Relaxed structures: WMoS2Te2

In WMoS2Te2, one Mo atom in 4 was replaced by Sc, Sb or Bi. All runs used one cell of 24 atoms, in which the atoms and the lattice relaxed.

WMoS2Te2 (P21/m), relaxed in r2SCAN+D3(BJ):
{"group": "P2_1/m", "cell": {"a": 6.014, "b": 3.251, "c": 14.416, "beta": 100.42}, "sites": [["Mo", "2e", 0.3264, 0.25, 0.507], ["S", "2e", 0.3819, 0.25, 0.9121], ["S", "2e", 0.4728, 0.75, 0.6209], ["Te", "2e", 0.0144, 0.75, 0.3832], ["Te", "2e", 0.1425, 0.25, 0.1473], ["W", "2e", 0.2046, 0.75, 0.0028]]}

WMoS2Te2 (P21/m), relaxed in rVV10:
{"group": "P2_1/m", "cell": {"a": 6.112, "b": 3.298, "c": 14.478, "beta": 100.88}, "sites": [["Mo", "2e", 0.3267, 0.25, 0.5071], ["S", "2e", 0.3799, 0.25, 0.9108], ["S", "2e", 0.4752, 0.75, 0.6223], ["Te", "2e", 0.0118, 0.75, 0.3814], ["Te", "2e", 0.1471, 0.25, 0.1497], ["W", "2e", 0.2048, 0.75, 0.0024]]}

WMoS2Te2 (P21/m), relaxed in HSE06+D3(BJ):
{"group": "P2_1/m", "cell": {"a": 5.923, "b": 3.198, "c": 13.672, "beta": 100.45}, "sites": [["Mo", "2e", 0.3253, 0.25, 0.5065], ["S", "2e", 0.3821, 0.25, 0.906], ["S", "2e", 0.4702, 0.75, 0.6267], ["Te", "2e", 0.0119, 0.75, 0.3784], ["Te", "2e", 0.1424, 0.25, 0.1542], ["W", "2e", 0.2046, 0.75, 0.0029]]}

Sc substituting for Mo in WMoS2Te2 (P21/m), 1 in 4, relaxed in r2SCAN+D3(BJ):
24
Lattice="0 6.7806 0 5.9331 -3.3903 -0.5806 -4.1117 0 -13.4927" pbc="T T T"
W -2.895 0.848 -13.52
W -2.896 4.238 -13.503
S -0.524 0.848 -12.597
S -0.522 4.238 -12.59
Te -3.405 2.536 -11.449
Te -3.405 5.94 -11.449
Te 1.21 0.848 -9.058
Te 1.203 4.238 -8.676
S -1.714 2.589 -8.405
S -1.714 5.886 -8.405
Mo 2.626 -0.554 -7.264
Mo 2.626 2.25 -7.264
Sc -0.702 0.848 -6.962
Mo -1.005 4.238 -6.896
S 3.4 -2.543 -5.933
S 3.521 0.848 -5.599
Te 0.674 -0.926 -5.236
Te 0.674 2.621 -5.236
Te 5.236 -2.543 -2.553
Te 5.264 0.848 -2.535
S 2.365 -0.848 -1.401
S 2.365 2.543 -1.401
W 4.738 -0.85 -0.475
W 4.738 2.545 -0.475

Sc substituting for Mo in WMoS2Te2 (P21/m), 1 in 4, relaxed in rVV10:
24
Lattice="0 6.8722 0 6.0144 -3.4361 -0.6136 -4.0995 0 -13.5588" pbc="T T T"
W -2.864 0.859 -13.607
W -2.864 4.295 -13.586
S -0.452 0.859 -12.674
S -0.449 4.295 -12.665
Te -3.366 2.569 -11.49
Te -3.366 6.021 -11.49
Te 1.249 0.859 -9.131
Te 1.238 4.295 -8.753
S -1.707 2.625 -8.45
S -1.707 5.965 -8.45
Mo 2.701 -0.567 -7.309
Mo 2.701 2.285 -7.309
Sc -0.683 0.859 -6.993
Mo -0.986 4.295 -6.917
S 3.484 -2.577 -5.969
S 3.603 0.859 -5.624
Te 0.721 -0.927 -5.237
Te 0.721 2.645 -5.237
Te 5.291 -2.577 -2.638
Te 5.326 0.859 -2.615
S 2.39 -0.86 -1.449
S 2.39 2.578 -1.449
W 4.805 -0.863 -0.514
W 4.805 2.581 -0.514

Sc substituting for Mo in WMoS2Te2 (P21/m), 1 in 4, relaxed in HSE06+D3(BJ):
24
Lattice="0 6.6518 0 5.8458 -3.3259 -0.5301 -4.1022 0 -12.8389" pbc="T T T"
W -2.914 0.831 -12.858
W -2.913 4.157 -12.835
S -0.598 0.831 -11.889
S -0.595 4.157 -11.876
Te -3.423 2.485 -10.8
Te -3.423 5.829 -10.8
Te 1.173 0.831 -8.69
Te 1.179 4.157 -8.312
S -1.689 2.535 -8.08
S -1.689 5.78 -8.08
Mo 2.572 -0.546 -6.913
Mo 2.572 2.209 -6.913
Sc -0.704 0.831 -6.615
Mo -1.001 4.157 -6.564
S 3.323 -2.494 -5.56
S 3.432 0.831 -5.244
Te 0.653 -0.911 -4.902
Te 0.653 2.574 -4.902
Te 5.147 -2.494 -2.493
Te 5.19 0.831 -2.467
S 2.337 -0.832 -1.396
S 2.337 2.495 -1.396
W 4.654 -0.835 -0.422
W 4.654 2.498 -0.422

Sb substituting for Mo in WMoS2Te2 (P21/m), 1 in 4, relaxed in r2SCAN+D3(BJ):
24
Lattice="0 6.6693 0 5.982 -3.3347 -0.4238 -4.5266 0 -13.8769" pbc="T T T"
W -3.379 0.834 -13.937
W -3.376 4.168 -13.925
S -1.024 0.834 -12.919
S -1.022 4.168 -12.918
Te 2.021 -0.84 -12.29
Te 2.021 2.507 -12.29
Te 1.313 0.834 -8.886
S -1.895 2.73 -8.783
S -1.895 5.607 -8.783
Te 1.163 4.168 -8.718
Sb -1.1 0.834 -7.307
Mo 2.739 -0.724 -7.169
Mo 2.739 2.391 -7.169
Mo -1.086 4.168 -7.028
S 3.526 0.834 -5.544
S 2.862 -2.501 -5.439
Te 0.575 -0.815 -5.388
Te 0.575 2.482 -5.388
Te 5.272 -2.501 -2.473
Te 5.298 0.834 -2.466
S 2.349 -0.834 -1.414
S 2.349 2.501 -1.414
W 4.702 -0.834 -0.404
W 4.702 2.501 -0.404

Sb substituting for Mo in WMoS2Te2 (P21/m), 1 in 4, relaxed in rVV10:
24
Lattice="0 6.7895 0 6.077 -3.3948 -0.4701 -4.4929 0 -13.9057" pbc="T T T"
W -3.32 0.849 -13.981
W -3.317 4.243 -13.963
S -0.916 0.849 -12.956
S -0.913 4.243 -12.954
Te 2.186 -0.858 -12.335
Te 2.186 2.555 -12.335
Te 1.343 0.849 -9.001
S -1.892 2.801 -8.817
Te 1.222 4.243 -8.786
S -1.892 5.686 -8.817
Sb -1.077 0.849 -7.296
Mo 2.811 -0.689 -7.234
Mo 2.811 2.387 -7.234
Mo -1.055 4.243 -7.043
S 3.638 0.849 -5.575
S 3.033 -2.546 -5.546
Te 0.647 -0.842 -5.353
Te 0.647 2.539 -5.353
Te 5.335 -2.546 -2.554
Te 5.368 0.849 -2.541
S 2.378 -0.849 -1.45
S 2.378 2.547 -1.45
W 4.78 -0.85 -0.438
W 4.78 2.547 -0.438

Sb substituting for Mo in WMoS2Te2 (P21/m), 1 in 4, relaxed in HSE06+D3(BJ):
24
Lattice="0 6.5441 0 5.8944 -3.2721 -0.3732 -4.5221 0 -13.0948" pbc="T T T"
W -3.417 0.818 -13.152
W -3.414 4.09 -13.141
S -1.12 0.818 -12.087
S -1.118 4.09 -12.088
Te 1.88 -0.825 -11.473
Te 1.88 2.461 -11.473
Te 1.33 0.818 -8.382
S -1.896 2.649 -8.397
S -1.896 5.532 -8.397
Te 1.095 4.09 -8.281
Sb -1.013 0.818 -6.863
Mo 2.72 -0.861 -6.725
Mo 2.72 2.497 -6.725
Mo -1.129 4.09 -6.642
S 3.372 0.818 -5.164
Te 0.57 -0.852 -5.018
Te 0.57 2.488 -5.018
S 2.93 -2.454 -4.94
Te 5.181 -2.454 -2.417
Te -0.691 4.09 -2.037
S 2.303 -0.818 -1.419
S 2.303 2.454 -1.419
W 4.599 -0.818 -0.366
W 4.599 2.454 -0.366

Bi substituting for Mo in WMoS2Te2 (P21/m), 1 in 4, relaxed in r2SCAN+D3(BJ):
24
Lattice="0 6.8209 0 5.8134 -3.4104 -1.1976 -2.7091 0 -13.9785" pbc="T T T"
W -1 0.853 -14.256
W -0.993 4.263 -14.245
S 1.451 0.853 -13.608
S 1.458 4.263 -13.586
Te -1.285 2.558 -12.142
Te -1.285 5.969 -12.142
Te 1.468 0.853 -9.949
S 3.967 -0.739 -9.688
S 3.967 2.444 -9.688
Te 1.036 4.263 -9.066
Mo 2.613 -0.585 -7.794
Mo 2.613 2.29 -7.794
Bi -0.093 0.853 -7.527
Mo -0.97 4.263 -7.014
S 3.691 -2.558 -6.798
S 3.623 0.853 -6.215
Te 1.003 2.874 -5.418
Te 1.003 5.652 -5.418
Te -0.384 0.853 -2.026
Te -0.36 4.263 -2.003
S 2.706 -0.854 -1.764
S 2.706 2.56 -1.764
W 5.159 -0.859 -1.105
W 5.159 2.564 -1.105

Bi substituting for Mo in WMoS2Te2 (P21/m), 1 in 4, relaxed in rVV10:
24
Lattice="0 6.9295 0 5.9077 -3.4647 -1.2147 -2.7083 0 -13.9612" pbc="T T T"
W -0.98 0.866 -14.249
W -0.973 4.331 -14.233
S 1.514 0.866 -13.59
S 1.522 4.331 -13.564
Te -1.267 2.598 -12.094
Te -1.267 6.064 -12.094
Te 1.516 0.866 -9.993
S 4.062 -0.743 -9.718
S 4.062 2.475 -9.718
Te 1.092 4.331 -9.096
Mo 2.692 -0.594 -7.799
Mo 2.692 2.326 -7.799
Bi -0.054 0.866 -7.509
Mo -0.945 4.331 -7.005
S 3.753 -2.599 -6.768
S 3.71 0.866 -6.199
Te 1.055 -1.173 -5.367
Te 1.055 2.905 -5.367
Te 5.5 -2.599 -3.285
Te -0.378 4.331 -2.038
S 2.737 -0.869 -1.795
S 2.737 2.601 -1.795
W 5.233 -0.876 -1.124
W 5.233 2.608 -1.124

Bi substituting for Mo in WMoS2Te2 (P21/m), 1 in 4, relaxed in HSE06+D3(BJ):
24
Lattice="0 6.6812 0 5.7204 -3.3406 -1.1715 -2.5917 0 -13.3149" pbc="T T T"
W -0.837 0.835 -13.61
W -0.824 4.176 -13.591
S 1.567 0.835 -12.936
S 1.584 4.176 -12.893
Te -1.119 2.505 -11.498
Te -1.119 5.846 -11.498
Te 1.442 0.835 -9.579
S 3.834 -0.717 -9.312
S 3.834 2.388 -9.312
Te 0.98 4.176 -8.686
Mo 2.526 -0.569 -7.418
Mo 2.526 2.239 -7.418
Bi -0.136 0.835 -7.177
Mo -0.982 4.176 -6.657
S 3.612 -2.505 -6.419
S 3.531 0.835 -5.846
Te 0.967 2.804 -5.077
Te 0.967 5.547 -5.077
Te -0.317 0.835 -2.044
Te -0.275 4.176 -2.008
S 2.742 -0.838 -1.792
S 2.742 2.509 -1.792
W 5.15 -0.844 -1.099
W 5.15 2.515 -1.099
